PdAu6BiIn2 (P3m1)

PdAu6BiIn2 was modelled from PdAu6AgIn2 (P3m1; itself made from Au3In2 by substitution) by replacing Ag by Bi.

Method
The geometry is from PBE (420 eV cutoff) under symmetry constraints. Values from the machine-learned potential MACE-MPA-0 follow a separate relaxation.

Computing times, on virtual CPUs of a shared Intel Xeon (Granite Rapids) server
Method | k-points | One run
PBE | 8×8×3 | 2.2 min on 1 CPU
r2SCAN | 8×8×3 | 1.7 min on 1 CPU
MACE-MPA-0 | n/a | under 1 s on 1 CPU
One run is the wall time to compute the 10-atom cell from scratch, at fixed geometry with those k-points, plus any analysis of its bands, orbitals and charges, which differs between methods.

A machine-learned potential finds that this structure, once disturbed, distorts and gains at least 71 meV per atom. The density of states is a broadened average over interpolated bands, and can be 20% or more from the value at the Fermi level itself.

Structure
The crystal is trigonal (P3m1). Its primitive cell in extended XYZ format, in Å:
10
Lattice="4.6016 0 0 -2.3008 3.9851 0 0 0 11.9894" pbc="T T T"
Pd 0 0 1.985
Bi 0 0 8.046
In 2.301 1.328 3.766
In 2.301 1.328 10.128
Au 0 0 4.765
Au 2.301 1.328 1.063
Au 0 2.657 0.37
Au 0 0 11.119
Au 2.301 1.328 6.915
Au 0 2.657 5.795

Stability
At 0 K, MACE-MPA-0 finds a vibration that is very soft or unstable.

Properties
Property | Method and value
Formation energy (eV/atom) | PBE gives −0.071, MACE-MPA-0 gives −0.085
Volume per atom (Å³) | PBE gives 21.99, MACE-MPA-0 gives 22.02
Density of states at E_F (states/eV per atom) | PBE gives 0.38

It has no band gap in PBE.